Computed properties of PbAg2GeO4 (I222)

This crystal was modelled from SrAg2GeO4 (I222) by replacing Sr by Pb.

Method
The geometry is from r2SCAN (VASP, 520 eV cutoff) under symmetry constraints. Single-point runs followed with the hybrid HSE06 (VASP). Values from PBEsol (VASP) and the machine-learned potential SevenNet-0 follow a separate relaxation.

Computing times, on virtual CPUs of a shared Intel Xeon server
Method | k-points | One run
r2SCAN (VASP) | 9×9×9 | 5.5 min on 2 CPUs
PBEsol (VASP) | 9×9×9 | 4.3 min on 1 CPU
TPSS (VASP) | 9×9×9 | 5.1 min on 2 CPUs
mBEEF (VASP) | 9×9×9 | 2.4 min on 6 CPUs
HSE06 (VASP) | 8×8×8 | 81 min on 16 CPUs
SevenNet-0 | n/a | under 1 s on 1 CPU
One run is the wall time to compute the 8-atom cell from scratch, at fixed geometry with those k-points, plus any analysis of its bands, orbitals and charges, which differs between methods. HSE06 (VASP) takes its exact exchange from every second k-point along each axis.

A machine-learned potential finds that this structure, once disturbed, distorts and gains at least 28 meV per atom. Spin-orbit coupling is left out of the properties listed below, though the crystal holds Pb. Optical values are for the mean permittivity over polarisations, from direct transitions, broadened by 0.1 eV or more, and lack excitons, local fields and phonons. They have a k-mesh of their own (14×14×14), which can leave them a few per cent off. For HSE06 they come from the transitions of r2SCAN, all moved by the difference between the direct gaps, which can jump by a few tenths of an eV where that gap changes its k-point or its bands. The onset of absorption is not the band gap. In tests on known crystals, it was typically 23% too low in PBEsol and 8% too low in r2SCAN, but 9% too high with the hybrid HSE06. In tests on transparent crystals, the index at 589 nm was typically 11% too high in PBEsol and 6% too high in r2SCAN, and 3 or 4% off with the hybrid HSE06. In tests on known crystals, the index and extinction at 193 nm were typically 0.1 off, and at times 0.6. A method whose gap is too narrow can find absorption in a crystal that is really transparent at that wavelength.

Structure
data_PbAg2GeO4
_symmetry_space_group_name_H-M 'I222'
_symmetry_Int_Tables_number 23
_cell_length_a 5.946
_cell_length_b 6.036
_cell_length_c 6.614
_cell_angle_alpha 90
_cell_angle_beta 90
_cell_angle_gamma 90
loop_
_atom_site_label
_atom_site_fract_x
_atom_site_fract_y
_atom_site_fract_z
O1 0.1678 0.3312 0.3406
Ge1 0.5 0 0
Pb1 0 0.5 0
Ag1 0 0 0.2832

Properties
Property | r2SCAN | HSE06 | PBEsol | SevenNet-0
Band gap (eV) | 0.98 | 1.86 | 0.57 | n/a
Formation energy (eV/atom) | −1.044 | n/a | −0.945 | −0.942
Volume per atom (Å³) | 14.84 | n/a | 14.52 | 15.39
Onset of strong absorption (10 per μm), in eV | 2.55 | 3.31 | 2.13 | n/a
Reflectance at 589 nm (%) | 20.7 | 17.3 | 25.4 | n/a
Refractive index at 589 nm | 2.63 | 2.42 | 2.96 | n/a
Extinction coefficient at 193 nm | 1.14 | 1.30 | 1.07 | n/a

In r2SCAN the gap is indirect; the valence edge is mainly Ag d and O p.

Stability
At 0 K, SevenNet-0 finds it unstable, with imaginary vibration at the zone centre (down to 35i cm⁻¹).